Relaxed structures: GaAl2N3

Hydrostatic pressure was applied to GaAl2N3. The atoms and the lattice relaxed at each pressure.

GaAl2N3 (Immm), relaxed in LDA (GPAW):
{"group": "Immm", "cell": {"a": 2.89, "b": 4.097, "c": 8.677}, "sites": [["Al", "4j", 0, 0.5, 0.3331], ["Ga", "2d", 0, 0.5, 0], ["N", "2a", 0, 0, 0], ["N", "4i", 0, 0, 0.3268]]}

GaAl2N3 (Immm), at 2 GPa, relaxed in r2SCAN (VASP):
{"group": "Immm", "cell": {"a": 2.893, "b": 4.092, "c": 8.684}, "sites": [["Al", "4j", 0, 0.5, 0.3329], ["Ga", "2d", 0, 0.5, 0], ["N", "2a", 0, 0, 0], ["N", "4i", 0, 0, 0.3273]]}

GaAl2N3 (Immm), at 2 GPa, relaxed in PBEsol (VASP):
{"group": "Immm", "cell": {"a": 2.898, "b": 4.096, "c": 8.696}, "sites": [["Al", "4j", 0, 0.5, 0.3332], ["Ga", "2d", 0, 0.5, 0], ["N", "2a", 0, 0, 0], ["N", "4i", 0, 0, 0.3276]]}

GaAl2N3 (Immm), at 2 GPa, relaxed in LDA (GPAW):
{"group": "Immm", "cell": {"a": 2.884, "b": 4.087, "c": 8.657}, "sites": [["Al", "4j", 0, 0.5, 0.3331], ["Ga", "2d", 0, 0.5, 0], ["N", "2a", 0, 0, 0], ["N", "4i", 0, 0, 0.3268]]}

GaAl2N3 (Immm), at 4 GPa, relaxed in r2SCAN (VASP):
{"group": "Immm", "cell": {"a": 2.886, "b": 4.082, "c": 8.663}, "sites": [["Al", "4j", 0, 0.5, 0.333], ["Ga", "2d", 0, 0.5, 0], ["N", "2a", 0, 0, 0], ["N", "4i", 0, 0, 0.3273]]}

GaAl2N3 (Immm), at 4 GPa, relaxed in PBEsol (VASP):
{"group": "Immm", "cell": {"a": 2.89, "b": 4.086, "c": 8.674}, "sites": [["Al", "4j", 0, 0.5, 0.3332], ["Ga", "2d", 0, 0.5, 0], ["N", "2a", 0, 0, 0], ["N", "4i", 0, 0, 0.3276]]}

GaAl2N3 (Immm), at 4 GPa, relaxed in LDA (GPAW):
{"group": "Immm", "cell": {"a": 2.877, "b": 4.078, "c": 8.637}, "sites": [["Al", "4j", 0, 0.5, 0.3331], ["Ga", "2d", 0, 0.5, 0], ["N", "2a", 0, 0, 0], ["N", "4i", 0, 0, 0.3267]]}

GaAl2N3 (Immm), at 6 GPa, relaxed in r2SCAN (VASP):
{"group": "Immm", "cell": {"a": 2.879, "b": 4.072, "c": 8.643}, "sites": [["Al", "4j", 0, 0.5, 0.333], ["Ga", "2d", 0, 0.5, 0], ["N", "2a", 0, 0, 0], ["N", "4i", 0, 0, 0.3273]]}

GaAl2N3 (Immm), at 6 GPa, relaxed in PBEsol (VASP):
{"group": "Immm", "cell": {"a": 2.883, "b": 4.076, "c": 8.653}, "sites": [["Al", "4j", 0, 0.5, 0.3332], ["Ga", "2d", 0, 0.5, 0], ["N", "2a", 0, 0, 0], ["N", "4i", 0, 0, 0.3276]]}

GaAl2N3 (Immm), at 6 GPa, relaxed in LDA (GPAW):
{"group": "Immm", "cell": {"a": 2.87, "b": 4.069, "c": 8.618}, "sites": [["Al", "4j", 0, 0.5, 0.3332], ["Ga", "2d", 0, 0.5, 0], ["N", "2a", 0, 0, 0], ["N", "4i", 0, 0, 0.3267]]}
